Relaxed structures: InGaAl3Sb5

In InGaAl3Sb5, one Al atom in 9 (site 3 of 3) was replaced by Zn, Hg or Tl. All runs used one cell of 30 atoms, in which the atoms and the lattice relaxed.

InGaAl3Sb5 (P1), relaxed in r2SCAN (VASP):
30
Lattice="-1.6993 4.4155 6.0186 1.6989 8.8245 -6.0139 -11.4732 -2.2063 0.0026" pbc="T T T"
Al -5.481 6.62 -4.789
Al -1.312 6.619 -3.624
Sb -5.826 4.413 -3.31
Sb -5.826 8.827 -3.309
In -8.505 4.413 -2.407
In -8.505 8.826 -2.405
Sb -1.682 4.412 -2.13
Sb -1.682 8.825 -2.129
Al -4.197 4.415 -1.188
Al -4.197 8.828 -1.187
Sb -8.976 2.206 -0.752
Sb -8.976 6.619 -0.751
Ga -0.053 4.412 -0.014
Ga -0.054 8.825 -0.013
Sb -4.669 2.208 0.275
Sb -4.669 6.621 0.277
Sb -4.669 11.035 0.278
Al -7.18 2.209 1.227
Al -7.18 6.623 1.228
Sb -0.519 2.205 1.421
Sb -0.519 6.618 1.423
Sb -0.52 11.032 1.424
Al -3.011 2.208 2.391
Al -3.012 6.621 2.393
Sb -7.525 4.415 2.707
In -10.204 4.415 3.61
Sb -3.381 4.414 3.887
Al -5.896 4.417 4.829
Sb -10.675 2.208 5.265
Ga -1.753 4.414 6.003

InGaAl3Sb5 (P1), relaxed in PBEsol (VASP):
30
Lattice="-1.6932 4.4009 5.9965 1.6926 8.7916 -5.9892 -11.4296 -2.1983 0.0026" pbc="T T T"
Al -5.463 6.596 -4.771
Al -1.307 6.594 -3.608
Sb -5.808 4.396 -3.295
Sb -5.808 8.794 -3.293
In -8.473 4.397 -2.397
In -8.473 8.795 -2.395
Sb -1.671 4.395 -2.119
Sb -1.672 8.792 -2.116
Al -4.179 4.399 -1.181
Al -4.179 8.796 -1.179
Sb -8.945 2.198 -0.754
Sb -8.946 6.595 -0.752
Ga -0.053 4.397 -0.011
Ga -0.053 8.795 -0.008
Sb -4.653 2.199 0.275
Sb -4.653 6.597 0.277
Sb -4.653 10.994 0.28
Al -7.156 2.201 1.221
Al -7.156 6.599 1.223
Sb -0.513 2.198 1.416
Sb -0.513 6.595 1.418
Sb -0.513 10.993 1.421
Al -3 2.2 2.384
Al -3 6.597 2.386
Sb -7.501 4.399 2.699
In -10.166 4.401 3.597
Sb -3.364 4.398 3.876
Al -5.872 4.402 4.813
Sb -10.638 2.201 5.24
Ga -1.746 4.401 5.983

Zn substituting for Al (site 3 of 3) in InGaAl3Sb5 (P1), 1 in 9, relaxed in r2SCAN (VASP):
30
Lattice="-1.6872 4.3987 6.0113 1.6858 8.7944 -6.0095 -11.4535 -2.1977 -0.0153" pbc="T T T"
Zn -5.484 6.601 -4.791
Al -1.322 6.598 -3.646
Sb -5.799 4.428 -3.334
Sb -5.811 8.767 -3.323
In -8.454 4.393 -2.433
In -8.475 8.832 -2.431
Sb -1.687 4.4 -2.135
Sb -1.686 8.791 -2.129
Al -4.212 4.391 -1.201
Al -4.215 8.826 -1.191
Sb -8.961 2.19 -0.759
Sb -8.952 6.605 -0.769
Ga -0.059 4.397 -0.024
Ga -0.05 8.807 -0.028
Sb -4.664 2.189 0.27
Sb -4.668 6.6 0.261
Sb -4.689 10.998 0.296
Al -7.173 2.183 1.236
Al -7.174 6.612 1.233
Sb -0.507 2.189 1.42
Sb -0.519 6.6 1.413
Sb -0.497 11.004 1.428
Al -3.008 2.192 2.381
Al -3.014 6.603 2.375
Sb -7.519 4.395 2.701
In -10.198 4.371 3.588
Sb -3.377 4.397 3.869
Al -5.89 4.374 4.828
Sb -10.622 2.199 5.296
Ga -1.727 4.399 5.959

Zn substituting for Al (site 3 of 3) in InGaAl3Sb5 (P1), 1 in 9, relaxed in PBEsol (VASP):
30
Lattice="-1.6809 4.3825 5.9907 1.6794 8.7612 -5.9883 -11.4107 -2.1893 -0.0153" pbc="T T T"
Zn -5.461 6.577 -4.772
Al -1.317 6.574 -3.633
Sb -5.78 4.422 -3.327
Sb -5.792 8.724 -3.315
In -8.421 4.378 -2.424
In -8.444 8.803 -2.423
Sb -1.677 4.385 -2.123
Sb -1.676 8.757 -2.115
Al -4.196 4.375 -1.198
Al -4.199 8.797 -1.187
Sb -8.93 2.182 -0.763
Sb -8.92 6.583 -0.773
Ga -0.058 4.379 -0.02
Ga -0.047 8.774 -0.021
Sb -4.649 2.18 0.268
Sb -4.654 6.578 0.258
Sb -4.684 10.958 0.3
Al -7.151 2.173 1.231
Al -7.152 6.589 1.229
Sb -0.5 2.177 1.414
Sb -0.514 6.574 1.409
Sb -0.491 10.964 1.425
Al -2.996 2.182 2.371
Al -3.006 6.579 2.367
Sb -7.497 4.379 2.693
In -10.164 4.352 3.576
Sb -3.361 4.379 3.856
Al -5.866 4.356 4.811
Sb -10.574 2.191 5.284
Ga -1.715 4.378 5.937

Hg substituting for Al (site 3 of 3) in InGaAl3Sb5 (P1), 1 in 9, relaxed in r2SCAN (VASP):
30
Lattice="-1.6925 4.4173 6.0303 1.697 8.8352 -6.0295 -11.5107 -2.2126 -0.0171" pbc="T T T"
Hg -5.503 6.636 -4.81
Al -1.27 6.625 -3.634
Sb -5.837 4.341 -3.271
Sb -5.861 8.916 -3.256
In -8.503 4.397 -2.418
In -8.548 8.854 -2.448
Sb -1.687 4.416 -2.143
Sb -1.673 8.827 -2.14
Al -4.206 4.396 -1.178
Al -4.196 8.858 -1.183
Sb -9.018 2.183 -0.756
Sb -8.987 6.629 -0.774
Ga -0.064 4.406 -0.017
Ga -0.037 8.85 -0.033
Sb -4.686 2.187 0.283
Sb -4.686 6.628 0.259
Sb -4.57 11.058 0.279
Al -7.209 2.212 1.227
Al -7.2 6.615 1.228
Sb -0.529 2.19 1.415
Sb -0.526 6.637 1.392
Sb -0.463 11.05 1.432
Al -3.026 2.196 2.392
Al -3.019 6.637 2.372
Sb -7.571 4.411 2.707
In -10.264 4.409 3.57
Sb -3.411 4.423 3.852
Al -5.916 4.409 4.821
Sb -10.771 2.218 5.223
Ga -1.791 4.415 5.967

Hg substituting for Al (site 3 of 3) in InGaAl3Sb5 (P1), 1 in 9, relaxed in PBEsol (VASP):
30
Lattice="-1.6861 4.4018 6.0078 1.7008 8.803 -6.0031 -11.4729 -2.2135 -0.0123" pbc="T T T"
Hg -5.473 6.609 -4.785
Al -1.255 6.601 -3.616
Sb -5.816 4.331 -3.259
Sb -5.837 8.87 -3.242
In -8.467 4.372 -2.4
In -8.513 8.816 -2.435
Sb -1.675 4.4 -2.131
Sb -1.655 8.793 -2.121
Al -4.185 4.38 -1.169
Al -4.172 8.826 -1.172
Sb -8.991 2.166 -0.754
Sb -8.952 6.6 -0.772
Ga -0.063 4.389 -0.013
Ga -0.024 8.818 -0.022
Sb -4.673 2.175 0.28
Sb -4.668 6.603 0.261
Sb -4.557 11.017 0.288
Al -7.187 2.199 1.224
Al -7.174 6.589 1.228
Sb -0.524 2.178 1.406
Sb -0.517 6.611 1.389
Sb -0.448 11.011 1.432
Al -3.015 2.183 2.384
Al -3.004 6.613 2.367
Sb -7.55 4.39 2.701
In -10.228 4.383 3.563
Sb -3.393 4.404 3.838
Al -5.891 4.389 4.804
Sb -10.728 2.199 5.213
Ga -1.779 4.395 5.944

Tl substituting for Al (site 3 of 3) in InGaAl3Sb5 (P1), 1 in 9, relaxed in r2SCAN (VASP):
30
Lattice="-1.706 4.4361 6.043 1.705 8.8659 -6.0387 -11.532 -2.2161 -0.0016" pbc="T T T"
Tl -5.512 6.655 -4.816
Al -1.257 6.648 -3.621
Sb -5.868 4.308 -3.233
Sb -5.886 8.995 -3.225
In -8.553 4.415 -2.387
In -8.591 8.859 -2.431
Sb -1.687 4.43 -2.141
Sb -1.668 8.86 -2.145
Al -4.198 4.417 -1.161
Al -4.178 8.869 -1.179
Sb -9.01 6.651 -0.755
Sb -9.039 2.198 -0.74
Ga -0.065 4.421 -0.011
Ga -0.041 8.876 -0.025
Sb -4.696 2.203 0.292
Sb -4.691 6.653 0.273
Sb -4.526 11.101 0.254
Al -7.222 2.24 1.232
Al -7.21 6.628 1.232
Sb -0.547 2.205 1.416
Sb -0.529 6.662 1.396
Sb -0.479 11.082 1.435
Al -3.035 2.211 2.405
Al -3.019 6.663 2.386
Sb -7.581 4.435 2.717
In -10.279 4.463 3.585
Sb -3.417 4.446 3.866
Al -5.921 4.455 4.823
Sb -10.852 2.235 5.168
Ga -1.824 4.438 6.009

Tl substituting for Al (site 3 of 3) in InGaAl3Sb5 (P1), 1 in 9, relaxed in PBEsol (VASP):
30
Lattice="-1.7001 4.4217 6.0229 1.6999 8.8338 -6.0158 -11.4884 -2.2091 -0.0004" pbc="T T T"
Tl -5.491 6.633 -4.8
Al -1.249 6.624 -3.603
Sb -5.847 4.297 -3.222
Sb -5.866 8.959 -3.213
In -8.518 4.397 -2.377
In -8.557 8.828 -2.421
Sb -1.677 4.414 -2.13
Sb -1.657 8.829 -2.131
Al -4.18 4.403 -1.153
Al -4.16 8.837 -1.171
Sb -8.978 6.626 -0.757
Sb -9.008 2.188 -0.742
Ga -0.065 4.407 -0.007
Ga -0.038 8.846 -0.02
Sb -4.68 2.195 0.292
Sb -4.675 6.629 0.275
Sb -4.512 11.063 0.258
Al -7.198 2.232 1.226
Al -7.186 6.606 1.229
Sb -0.541 2.197 1.411
Sb -0.524 6.64 1.391
Sb -0.471 11.042 1.433
Al -3.024 2.203 2.399
Al -3.007 6.641 2.381
Sb -7.559 4.419 2.711
In -10.243 4.446 3.573
Sb -3.401 4.43 3.855
Al -5.898 4.442 4.807
Sb -10.81 2.226 5.15
Ga -1.817 4.421 5.992
